Trigonal Cd5ZnS5Se from first principles

The starting structure is that of CdS (P6_3mc), with 1/6 of the Cd replaced by Zn and 1/6 of the S replaced by Se in one ordered arrangement.

How was it computed?
PBE: plane-wave DFT (our DFT code), gave the structure
HSE06@PBE: hybrid DFT (GPAW), at the PBE geometry
PET-OMAD-S: machine-learned potential, relaxed for itself

Computing times, on virtual CPUs of a shared Intel Xeon (Granite Rapids) server
Method | k-points | One run
PBE (our DFT code) | 8×8×2 | 3.2 min on 1 CPU
r2SCAN (VASP) | 8×8×2 | not given
HSE06@PBE (GPAW) | 4×4×1 | not given
PET-OMAD-S | n/a | under 1 s on 1 CPU
One run is the wall time to compute the 12-atom cell from scratch, at fixed geometry with those k-points, plus any analysis of its bands, orbitals and charges, which differs between methods.

The formation energy's elemental references include the S8 molecule.

Where are the atoms?
{"space_group": "P3m1 (No. 156)", "abc_angstrom": [4.161, 4.161, 20.509], "angles": [90, 90, 120], "sites": [["S", "1a", 0, 0, 0.8704], ["S", "1b", 0.3333, 0.6667, 0.3742], ["S", "1a", 0, 0, 0.542], ["S", "1b", 0.3333, 0.6667, 0.0388], ["S", "1a", 0, 0, 0.2065], ["Zn", "1b", 0.3333, 0.6667, 0.8392], ["Se", "1b", 0.3333, 0.6667, 0.7181], ["Cd", "1a", 0, 0, 0.9958], ["Cd", "1b", 0.3333, 0.6667, 0.4992], ["Cd", "1a", 0, 0, 0.6666], ["Cd", "1b", 0.3333, 0.6667, 0.1638], ["Cd", "1a", 0, 0, 0.3315]]}

What does the calculation predict?
Method | Band gap (eV) | Formation energy (eV/atom) | Volume per atom (Å³) | Bulk modulus (GPa)
PBE | 0.72 | −0.653 | 25.63 | 53
HSE06@PBE | 1.54 | n/a | n/a | n/a
PET-OMAD-S | n/a | −0.627 | 24.35 | 60

In PBE the gap is direct; the valence edge is mainly Se p; the conduction edge is mainly Cd s and S s.

What is known of its stability?
At 0 K, PBE finds no imaginary vibration at the zone centre.